Relaxed structures: MgSc2In

In MgSc2In, every Sc atom was replaced by Y, Zr or Hf. Each began in the structure of MgSc2In, and the atoms and the lattice relaxed within its symmetry.

MgSc2In (Fm-3m), relaxed in LDA (Quantum ESPRESSO):
{"group": "Fm-3m", "cell": {"a": 6.929}, "sites": [["In", "4b", 0, 0, 0.5], ["Mg", "4a", 0, 0, 0], ["Sc", "8c", 0.25, 0.25, 0.25]]}

MgSc2In (Fm-3m), relaxed in r2SCAN-L (VASP):
{"group": "Fm-3m", "cell": {"a": 7.072}, "sites": [["In", "4b", 0, 0, 0.5], ["Mg", "4a", 0, 0, 0], ["Sc", "8c", 0.25, 0.25, 0.25]]}

MgY2In (Fm-3m), relaxed in PBEsol (VASP):
{"group": "Fm-3m", "cell": {"a": 7.424}, "sites": [["In", "4b", 0, 0, 0.5], ["Mg", "4a", 0, 0, 0], ["Y", "8c", 0.25, 0.25, 0.25]]}

MgY2In (Fm-3m), relaxed in LDA (Quantum ESPRESSO):
{"group": "Fm-3m", "cell": {"a": 7.332}, "sites": [["In", "4b", 0, 0, 0.5], ["Mg", "4a", 0, 0, 0], ["Y", "8c", 0.25, 0.25, 0.25]]}

MgY2In (Fm-3m), relaxed in r2SCAN-L (VASP):
{"group": "Fm-3m", "cell": {"a": 7.489}, "sites": [["In", "4b", 0, 0, 0.5], ["Mg", "4a", 0, 0, 0], ["Y", "8c", 0.25, 0.25, 0.25]]}

MgZr2In (Fm-3m), unstable to distortion according to a learned potential, relaxed in PBEsol (VASP):
{"group": "Fm-3m", "cell": {"a": 6.978}, "sites": [["In", "4b", 0, 0, 0.5], ["Mg", "4a", 0, 0, 0], ["Zr", "8c", 0.25, 0.25, 0.25]]}

MgZr2In (Fm-3m), unstable to distortion according to a learned potential, relaxed in LDA (Quantum ESPRESSO):
{"group": "Fm-3m", "cell": {"a": 6.902}, "sites": [["In", "4b", 0, 0, 0.5], ["Mg", "4a", 0, 0, 0], ["Zr", "8c", 0.25, 0.25, 0.25]]}

MgZr2In (Fm-3m), unstable to distortion according to a learned potential, relaxed in r2SCAN-L (VASP):
{"group": "Fm-3m", "cell": {"a": 7.039}, "sites": [["In", "4b", 0, 0, 0.5], ["Mg", "4a", 0, 0, 0], ["Zr", "8c", 0.25, 0.25, 0.25]]}

MgHf2In (Fm-3m), unstable to distortion according to a learned potential, relaxed in PBEsol (VASP):
{"group": "Fm-3m", "cell": {"a": 6.909}, "sites": [["Hf", "8c", 0.25, 0.25, 0.25], ["In", "4b", 0, 0, 0.5], ["Mg", "4a", 0, 0, 0]]}

MgHf2In (Fm-3m), unstable to distortion according to a learned potential, relaxed in LDA (Quantum ESPRESSO):
{"group": "Fm-3m", "cell": {"a": 6.837}, "sites": [["Hf", "8c", 0.25, 0.25, 0.25], ["In", "4b", 0, 0, 0.5], ["Mg", "4a", 0, 0, 0]]}

MgHf2In (Fm-3m), unstable to distortion according to a learned potential, relaxed in r2SCAN-L (VASP):
{"group": "Fm-3m", "cell": {"a": 6.956}, "sites": [["Hf", "8c", 0.25, 0.25, 0.25], ["In", "4b", 0, 0, 0.5], ["Mg", "4a", 0, 0, 0]]}

MgY2In (Fm-3m), held on the lattice of MgSc2In, relaxed in r2SCAN (VASP):
{"group": "Fm-3m", "cell": {"a": 7.1}, "sites": [["In", "4b", 0, 0, 0.5], ["Mg", "4a", 0, 0, 0], ["Y", "8c", 0.25, 0.25, 0.25]]}

MgY2In (Fm-3m), held on the lattice of MgSc2In, relaxed in PBEsol (VASP):
{"group": "Fm-3m", "cell": {"a": 7.028}, "sites": [["In", "4b", 0, 0, 0.5], ["Mg", "4a", 0, 0, 0], ["Y", "8c", 0.25, 0.25, 0.25]]}

MgY2In (Fm-3m), held on the lattice of MgSc2In, relaxed in LDA (Quantum ESPRESSO):
{"group": "Fm-3m", "cell": {"a": 6.929}, "sites": [["In", "4b", 0, 0, 0.5], ["Mg", "4a", 0, 0, 0], ["Y", "8c", 0.25, 0.25, 0.25]]}

MgY2In (Fm-3m), held on the lattice of MgSc2In, relaxed in r2SCAN-L (VASP):
{"group": "Fm-3m", "cell": {"a": 7.072}, "sites": [["In", "4b", 0, 0, 0.5], ["Mg", "4a", 0, 0, 0], ["Y", "8c", 0.25, 0.25, 0.25]]}
